Relaxed structures: GaSi3C3N

In GaSi3C3N, one C atom in 12 (site 2 of 3) was replaced by P, Ge or Sb. All runs used one cell of 32 atoms, in which the atoms and the lattice relaxed.

GaSi3C3N (Pm), relaxed in HSE12:
{"group": "Pm", "cell": {"a": 5.053, "b": 3.084, "c": 5.351, "beta": 90.26}, "sites": [["C", "1a", 0.1374, 0, 0.3479], ["C", "1a", 0.6045, 0, 0.9935], ["C", "1b", 0.6366, 0.5, 0.4988], ["Ga", "1a", 0.001, 0, 0.9992], ["N", "1b", 0.142, 0.5, 0.8094], ["Si", "1a", 0.5074, 0, 0.3321], ["Si", "1b", 0.0115, 0.5, 0.4986], ["Si", "1b", 0.4996, 0.5, 0.8257]]}

P substituting for C (site 2 of 3) in GaSi3C3N (Pm), 1 in 12, relaxed in r2SCAN:
32
Lattice="-5.1209 0 -5.4019 5.1879 0 -5.4204 -5.1544 -6.2681 0.0092" pbc="T T T"
Si -2.502 -3.149 -9.024
P 0.764 0 -9.002
C -1.772 -4.683 -8.111
C -1.862 -1.597 -8.105
Si -5.142 -4.503 -8.001
Si 0.013 -1.765 -8.01
N -4.365 -1.579 -6.456
Si -2.557 -4.685 -6.351
N -4.383 -4.65 -6.399
N 0.771 -1.618 -6.408
Si 2.598 -1.583 -6.36
Si -7.699 -4.697 -6.319
Si -2.544 -1.571 -6.328
C -1.938 0 -5.472
C 3.093 0 -5.473
Ga 0.01 -3.173 -5.378
C -7.163 -3.13 -5.424
Ga -5.144 -3.095 -5.368
C -2.009 -3.138 -5.433
Ga 0.075 0 -5.438
Si -2.535 -3.119 -3.613
Si -2.263 0 -3.625
Si 2.638 0 -3.618
C -4.416 -3.161 -3.518
C 0.738 -3.108 -3.528
C 0.744 0 -3.534
Si -5.046 -4.703 -2.72
C -1.895 -4.671 -2.694
C -1.805 -1.585 -2.7
Si 0.109 -1.565 -2.729
N -4.398 -4.689 -1.045
Ga -0.115 0 -0.254

P substituting for C (site 2 of 3) in GaSi3C3N (Pm), 1 in 12, relaxed in PBEsol:
32
Lattice="-5.1188 0 -5.4005 5.1845 0 -5.4177 -5.1516 -6.2664 0.0086" pbc="T T T"
Si -2.5 -3.149 -9.021
P 0.765 0 -9
C -1.771 -4.679 -8.107
C -1.865 -1.595 -8.103
Si -5.144 -4.501 -7.997
Si 0.007 -1.766 -8.006
N -4.365 -1.581 -6.451
Si -2.555 -4.683 -6.351
N -4.384 -4.649 -6.392
N 0.768 -1.618 -6.4
Si 2.597 -1.584 -6.359
Si -7.694 -4.696 -6.316
Si -2.543 -1.57 -6.325
C -1.936 0 -5.471
C 3.09 0 -5.47
Ga 0.008 -3.173 -5.375
C -7.158 -3.129 -5.422
Ga -5.144 -3.093 -5.367
C -2.006 -3.137 -5.431
Ga 0.074 0 -5.437
Si -2.533 -3.117 -3.612
Si -2.251 0 -3.623
Si 2.639 0 -3.615
C -4.414 -3.158 -3.522
C 0.738 -3.108 -3.53
C 0.743 0 -3.535
Si -5.043 -4.701 -2.721
C -1.898 -4.671 -2.694
C -1.804 -1.587 -2.698
Si 0.108 -1.565 -2.73
N -4.398 -4.685 -1.042
Ga -0.118 0 -0.258

P substituting for C (site 2 of 3) in GaSi3C3N (Pm), 1 in 12, relaxed in HSE06:
32
Lattice="-5.1094 0 -5.3947 5.1768 0 -5.4136 -5.1431 -6.2622 0.0094" pbc="T T T"
Si -2.494 -3.147 -9.013
P 0.766 0 -8.986
C -1.767 -4.677 -8.1
C -1.859 -1.595 -8.095
Si -5.131 -4.498 -7.989
Si 0.012 -1.764 -7.998
N -4.375 -4.645 -6.39
N -4.357 -1.577 -6.447
N 0.768 -1.617 -6.399
Si 2.59 -1.582 -6.354
Si -7.683 -4.693 -6.311
Si -2.553 -4.68 -6.345
Si -2.54 -1.569 -6.32
C -1.935 0 -5.466
C 3.083 0 -5.467
Ga 0.012 -3.171 -5.372
C -7.149 -3.127 -5.418
Ga -5.131 -3.091 -5.362
C -2.006 -3.135 -5.427
Ga 0.078 0 -5.433
Si -2.528 -3.115 -3.609
Si -2.25 0 -3.62
Si 2.634 0 -3.613
C -4.406 -3.156 -3.512
C 0.738 -3.106 -3.522
C 0.742 0 -3.528
Si -5.032 -4.698 -2.715
C -1.892 -4.667 -2.691
C -1.8 -1.585 -2.696
Si 0.111 -1.565 -2.725
N -4.39 -4.685 -1.043
Ga -0.115 0 -0.257

Ge substituting for C (site 2 of 3) in GaSi3C3N (Pm), 1 in 12, relaxed in r2SCAN:
32
Lattice="-5.1338 0 -5.4308 5.1931 0 -5.4418 -5.1634 -6.2986 0.0055" pbc="T T T"
Si -2.514 -3.168 -9.058
Ge 0.748 0 -9.057
C -1.761 -4.698 -8.145
C -1.891 -1.62 -8.134
Si -5.162 -4.516 -8.036
Si 0.002 -1.783 -8.041
N -4.382 -1.589 -6.503
Si -7.719 -4.721 -6.358
Si -2.575 -4.702 -6.391
N -4.405 -4.636 -6.411
N 0.759 -1.663 -6.417
Si -2.555 -1.577 -6.363
Si 2.588 -1.597 -6.396
C -2.02 -3.154 -5.455
C -1.917 0 -5.515
Ga 0.095 0 -5.485
C 3.062 0 -5.52
Ga 0.016 -3.204 -5.392
C -7.183 -3.145 -5.45
Ga -5.147 -3.095 -5.387
Si -2.544 -3.131 -3.621
Si -2.246 0 -3.643
C 0.742 0 -3.554
Si 2.65 0 -3.63
C -4.43 -3.19 -3.535
C 0.734 -3.108 -3.54
Si -5.044 -4.726 -2.738
C -1.92 -4.678 -2.698
C -1.791 -1.601 -2.709
Si 0.12 -1.573 -2.743
N -4.411 -4.71 -1.067
Ga -0.124 0 -0.264

Ge substituting for C (site 2 of 3) in GaSi3C3N (Pm), 1 in 12, relaxed in PBEsol:
32
Lattice="-5.1335 0 -5.4281 5.1907 0 -5.4371 -5.1621 -6.2971 0.0045" pbc="T T T"
Si -2.515 -3.169 -9.053
Ge 0.749 0 -9.052
C -1.76 -4.694 -8.139
C -1.896 -1.618 -8.131
Si -5.168 -4.511 -8.028
Si -0.005 -1.786 -8.033
N -4.383 -1.59 -6.496
Si -7.717 -4.721 -6.352
Si -2.575 -4.699 -6.389
N -4.407 -4.633 -6.402
N 0.755 -1.665 -6.406
Si -2.555 -1.576 -6.357
Si 2.587 -1.598 -6.394
C -2.018 -3.153 -5.452
C -1.914 0 -5.512
Ga 0.096 0 -5.484
C 3.059 0 -5.516
Ga 0.012 -3.207 -5.387
C -7.18 -3.144 -5.448
Ga -5.15 -3.09 -5.383
Si -2.544 -3.128 -3.62
Si -2.235 0 -3.64
C 0.742 0 -3.555
Si 2.654 0 -3.627
C -4.428 -3.187 -3.537
C 0.734 -3.11 -3.541
Si -5.042 -4.725 -2.739
C -1.924 -4.679 -2.698
C -1.789 -1.603 -2.706
Si 0.12 -1.573 -2.744
N -4.411 -4.707 -1.063
Ga -0.13 0 -0.271

Ge substituting for C (site 2 of 3) in GaSi3C3N (Pm), 1 in 12, relaxed in HSE12:
32
Lattice="-5.1144 0 -5.4166 5.1745 0 -5.4286 -5.1445 -6.2814 0.006" pbc="T T T"
Si -2.503 -3.16 -9.035
Ge 0.749 0 -9.033
C -1.752 -4.684 -8.123
C -1.885 -1.615 -8.114
Si -5.144 -4.501 -8.011
Si 0.001 -1.78 -8.017
N -4.366 -1.585 -6.486
Si -2.568 -4.688 -6.376
N -4.39 -4.622 -6.393
N 0.754 -1.66 -6.399
Si 2.577 -1.593 -6.382
Si -7.692 -4.709 -6.34
Si -2.547 -1.572 -6.346
C -1.909 0 -5.502
Ga 0.1 0 -5.475
C 3.047 0 -5.508
Ga 0.018 -3.197 -5.38
C -7.158 -3.136 -5.436
Ga -5.126 -3.085 -5.374
C -2.014 -3.145 -5.442
Si -2.533 -3.121 -3.612
Si -2.227 0 -3.634
Si 2.642 0 -3.621
C -4.413 -3.18 -3.524
C 0.731 -3.101 -3.53
C 0.738 0 -3.545
Si -5.021 -4.712 -2.729
C -1.916 -4.666 -2.691
C -1.783 -1.598 -2.7
Si 0.123 -1.569 -2.735
N -4.396 -4.697 -1.063
Ga -0.125 0 -0.271

Ge substituting for C (site 2 of 3) in GaSi3C3N (Pm), 1 in 12, relaxed in HSE06:
32
Lattice="-5.1239 0 -5.4254 5.184 0 -5.4373 -5.1539 -6.2918 0.006" pbc="T T T"
Si -2.508 -3.165 -9.049
Ge 0.751 0 -9.048
C -1.755 -4.692 -8.136
C -1.889 -1.618 -8.127
Si -5.154 -4.509 -8.025
Si 0 -1.783 -8.031
N -4.374 -1.588 -6.496
Si -7.705 -4.717 -6.351
Si -2.572 -4.696 -6.386
N -4.398 -4.629 -6.404
N 0.756 -1.662 -6.41
Si -2.551 -1.575 -6.357
Si 2.582 -1.596 -6.392
C -2.018 -3.15 -5.45
C -1.913 0 -5.511
Ga 0.1 0 -5.484
C 3.052 0 -5.516
Ga 0.018 -3.202 -5.388
C -7.172 -3.142 -5.444
Ga -5.136 -3.09 -5.382
Si -2.538 -3.126 -3.618
Si -2.231 0 -3.64
C 0.74 0 -3.55
Si 2.647 0 -3.627
C -4.421 -3.186 -3.53
C 0.733 -3.106 -3.536
Si -5.031 -4.72 -2.734
C -1.919 -4.674 -2.696
C -1.786 -1.6 -2.705
Si 0.123 -1.572 -2.74
N -4.404 -4.704 -1.065
Ga -0.126 0 -0.272

Sb substituting for C (site 2 of 3) in GaSi3C3N (Pm), 1 in 12, relaxed in r2SCAN:
32
Lattice="-5.1726 0 -5.4423 5.2529 0 -5.4729 -5.2127 -6.3382 0.0153" pbc="T T T"
Si -2.529 -3.19 -9.092
Sb 0.775 0 -9.144
C -1.745 -4.721 -8.167
C -1.904 -1.64 -8.157
Si -5.24 -4.444 -7.994
Si -0.028 -1.894 -8.009
N -4.39 -1.617 -6.528
Si -7.779 -4.746 -6.358
N -4.433 -4.653 -6.414
Si -2.595 -4.722 -6.4
N 0.78 -1.685 -6.43
Si -2.566 -1.592 -6.373
Si 2.617 -1.616 -6.415
C -2.027 -3.175 -5.465
C -1.903 0 -5.54
Ga 0.117 0 -5.512
C 3.073 0 -5.541
C -7.239 -3.163 -5.45
Ga 0.012 -3.234 -5.398
Ga -5.201 -3.104 -5.382
Si -2.122 0 -3.656
Si -2.569 -3.148 -3.634
C 0.752 -3.121 -3.554
C 0.755 0 -3.568
Si 2.664 0 -3.647
C -4.461 -3.217 -3.539
Si 0.138 -1.582 -2.756
Si -5.074 -4.756 -2.741
C -1.944 -4.698 -2.699
C -1.785 -1.617 -2.709
N -4.431 -4.721 -1.07
Ga -0.202 0 -0.456

Sb substituting for C (site 2 of 3) in GaSi3C3N (Pm), 1 in 12, relaxed in PBEsol:
32
Lattice="-5.1691 0 -5.4392 5.2453 0 -5.4659 -5.2072 -6.3325 0.0133" pbc="T T T"
Si -2.529 -3.19 -9.085
Sb 0.778 0 -9.131
C -1.743 -4.712 -8.158
C -1.911 -1.636 -8.153
Si -5.247 -4.436 -7.983
Si -0.039 -1.897 -7.996
N -4.392 -1.615 -6.519
Si -7.773 -4.744 -6.353
Si -2.594 -4.716 -6.399
N -4.431 -4.648 -6.403
N 0.776 -1.685 -6.417
Si -2.566 -1.589 -6.366
Si 2.613 -1.617 -6.413
C -2.025 -3.172 -5.462
C -1.902 0 -5.537
Ga 0.116 0 -5.511
C 3.069 0 -5.537
C -7.232 -3.161 -5.449
Ga 0.006 -3.235 -5.392
Ga -5.201 -3.097 -5.379
Si -2.102 0 -3.652
Si -2.567 -3.142 -3.632
C 0.751 -3.124 -3.555
C 0.751 0 -3.568
Si 2.665 0 -3.643
C -4.456 -3.209 -3.542
Si 0.139 -1.584 -2.758
Si -5.068 -4.749 -2.744
C -1.95 -4.697 -2.7
C -1.781 -1.62 -2.706
N -4.43 -4.718 -1.066
Ga -0.206 0 -0.455

Sb substituting for C (site 2 of 3) in GaSi3C3N (Pm), 1 in 12, relaxed in HSE06:
32
Lattice="-5.1585 0 -5.4332 5.238 0 -5.4631 -5.1982 -6.3303 0.015" pbc="T T T"
Si -2.521 -3.188 -9.076
Sb 0.779 0 -9.12
C -1.738 -4.713 -8.152
C -1.901 -1.637 -8.144
Si -5.229 -4.438 -7.979
Si -0.031 -1.892 -7.994
N -4.383 -1.611 -6.515
Si -2.59 -4.716 -6.392
N -4.423 -4.646 -6.403
N 0.775 -1.685 -6.418
Si -2.562 -1.589 -6.361
Si 2.608 -1.614 -6.407
Si -7.76 -4.742 -6.346
C -2.024 -3.171 -5.457
C -1.9 0 -5.531
Ga 0.119 0 -5.507
C 3.063 0 -5.533
C -7.222 -3.159 -5.442
Ga 0.012 -3.232 -5.389
Ga -5.187 -3.098 -5.374
Si -2.561 -3.142 -3.628
Si -2.105 0 -3.649
C 0.751 0 -3.561
Si 2.66 0 -3.641
C -4.448 -3.21 -3.532
C 0.75 -3.12 -3.547
Si 0.142 -1.583 -2.753
Si -5.057 -4.748 -2.738
C -1.941 -4.693 -2.696
C -1.778 -1.617 -2.704
N -4.423 -4.719 -1.067
Ga -0.202 0 -0.452
